Crystal record: RuIrCuPt (P4mm)

RuIrCuPt was modelled from RuIrCuAl (P4mm; itself made from RuAl by substitution) by replacing Al by Pt.

VASP relaxed the cell in PBEsol, with PBE PAW potentials (Cu, Ru_pv, Ir, Pt), a 500 eV cutoff, Gaussian smearing of 0.1 eV. A copy was also relaxed with the machine-learned potential SevenNet-l3i5.

Computing times, on virtual CPUs of a shared server
Method | k-points | One run
PBEsol (VASP) | 13×13×6 | 78 s on 1 CPU
rSCAN (VASP) | 13×13×6 | 2.8 min on 2 CPUs
SevenNet-l3i5 | n/a | under 1 s on 1 CPU
One run is the wall time to compute the 4-atom cell from scratch, at fixed geometry with those k-points, plus any analysis of its bands, orbitals and charges, which differs between methods.

The cell's proportions changed by 22% as it relaxed. The plasma energy is the unscreened one, from the bands' slopes on the Fermi surface, which was sampled on a fine grid of its own, and not on the k-mesh. It is not the plasmon's energy, which is shifted by transitions between bands. Among metals that have been measured, Drude fits to optical data mostly come within 10% of such values for simple and noble metals. They are up to about 40% lower for transition metals and their compounds, and lower still for strongly correlated ones. The mean over directions is a root mean square. Spin-orbit coupling can matter with Ir and Pt: in tests on metals with 5d elements, it lowered the plasma energy by 5% typically and 17% at most. The product ρλ of resistivity and mean free path follows from the Fermi surface alone, which was sampled on a fine grid of its own, and not on the k-mesh. It assumes one mean free path λ for all electrons, and gives neither ρ nor λ by itself. The smaller it is, the less resistivity a thin film's or wire's surfaces add. As a guide to real films it is rough: among metals that have been measured, fits to resistivity against thickness match it for some, and are larger for most, at times tenfold. The mean over directions is a harmonic one, and can be far from the value in any one direction: here the values in the basal plane and along c differ by a factor of up to 1.8. Spin-orbit coupling can matter with Ir and Pt: in tests on W and Pt, it raised ρλ by 10 to 25%.

The crystal is tetragonal, P4mm (No. 99), with a = 2.704 Å, c = 7.388 Å. Its sites are Pt 1a (0, 0, 0.504); Cu 1b (1/2, 1/2, 0.753); Ru 1b (1/2, 1/2, 0.241); Ir 1a (0, 0, 0.002).

At 0 K, PBEsol finds no imaginary vibration at the zone centre.

Property | PBEsol | SevenNet-l3i5
Formation energy (eV/atom) | −0.038 | −0.045
Volume per atom (Å³) | 13.51 | 14.17
Drude plasma energy (mean over directions), in eV | 5.89 | n/a
Resistivity times mean free path, ρλ (mean over directions), in 10⁻¹⁶ Ω m² | 7.90 | n/a

It has no band gap in PBEsol, and the states at the Fermi level are mainly Ru d and Ir d.